Relaxed structures: Ni

The crystal structure of Ni was changed from fcc to I4/mmm, hcp, P63/mmc or Cmcm. The composition was held, and the atoms and the lattice relaxed within each structure's symmetry.

Ni (Cmcm), spin-polarized, unstable to distortion according to a learned potential, relaxed in PBEsol (VASP):
{"group": "Cmcm", "cell": {"a": 2.388, "b": 7.565, "c": 2.415}, "sites": [["Ni", "4c", 0, 0.1346, 0.75]]}
